Relaxed structures: Sr2CN2Cl2

In Sr2CN2Cl2, every Sr atom was replaced by Ca or Ba. Each began in the structure of Sr2CN2Cl2, and the atoms and the lattice relaxed within its symmetry.

Sr2CN2Cl2 (C2/m), relaxed in r2SCAN (VASP):
{"group": "C2/m", "cell": {"a": 9.666, "b": 4.269, "c": 7.277, "beta": 98.02}, "sites": [["C", "2a", 0, 0, 0], ["Cl", "4i", 0.1299, 0.5, 0.3512], ["N", "4i", 0.1151, 0, 0.9457], ["Sr", "4i", 0.1822, 0.5, 0.7711]]}

Sr2CN2Cl2 (C2/m), relaxed in N12 (VASP):
{"group": "C2/m", "cell": {"a": 9.591, "b": 4.24, "c": 7.224, "beta": 97.96}, "sites": [["C", "2a", 0, 0, 0], ["Cl", "4i", 0.1301, 0.5, 0.3513], ["N", "4i", 0.1148, 0, 0.9462], ["Sr", "4i", 0.1824, 0.5, 0.7721]]}

Ca2CN2Cl2 (C2/m), relaxed in PBEsol (VASP):
{"group": "C2/m", "cell": {"a": 9.319, "b": 3.955, "c": 6.854, "beta": 98.46}, "sites": [["C", "2a", 0, 0, 0], ["Ca", "4i", 0.1865, 0.5, 0.7717], ["Cl", "4i", 0.1269, 0.5, 0.3527], ["N", "4i", 0.1195, 0, 0.9427]]}

Ca2CN2Cl2 (C2/m), relaxed in N12 (VASP):
{"group": "C2/m", "cell": {"a": 9.292, "b": 3.955, "c": 6.87, "beta": 98.17}, "sites": [["C", "2a", 0, 0, 0], ["Ca", "4i", 0.1864, 0.5, 0.7736], ["Cl", "4i", 0.128, 0.5, 0.3533], ["N", "4i", 0.1182, 0, 0.9439]]}

Ba2CN2Cl2 (C2/m), relaxed in N12 (VASP):
{"group": "C2/m", "cell": {"a": 9.931, "b": 4.545, "c": 7.624, "beta": 97.18}, "sites": [["Ba", "4i", 0.1786, 0.5, 0.7721], ["C", "2a", 0, 0, 0], ["Cl", "4i", 0.1347, 0.5, 0.3514], ["N", "4i", 0.112, 0, 0.95]]}

Ba2CN2Cl2 (C2/m), held on the lattice of Sr2CN2Cl2, relaxed in r2SCAN (VASP):
{"group": "C2/m", "cell": {"a": 9.666, "b": 4.269, "c": 7.278, "beta": 98.03}, "sites": [["Ba", "4i", 0.1786, 0.5, 0.7631], ["C", "2a", 0, 0, 0], ["Cl", "4i", 0.1281, 0.5, 0.3458], ["N", "4i", 0.1147, 0, 0.9465]]}

Ba2CN2Cl2 (C2/m), held on the lattice of Sr2CN2Cl2, relaxed in PBEsol (VASP):
{"group": "C2/m", "cell": {"a": 9.606, "b": 4.231, "c": 7.19, "beta": 98.22}, "sites": [["Ba", "4i", 0.1786, 0.5, 0.7621], ["C", "2a", 0, 0, 0], ["Cl", "4i", 0.1279, 0.5, 0.3444], ["N", "4i", 0.1158, 0, 0.9458]]}

Ba2CN2Cl2 (C2/m), held on the lattice of Sr2CN2Cl2, relaxed in N12 (VASP):
{"group": "C2/m", "cell": {"a": 9.59, "b": 4.239, "c": 7.226, "beta": 97.96}, "sites": [["Ba", "4i", 0.1786, 0.5, 0.7641], ["C", "2a", 0, 0, 0], ["Cl", "4i", 0.1288, 0.5, 0.3483], ["N", "4i", 0.1143, 0, 0.9468]]}
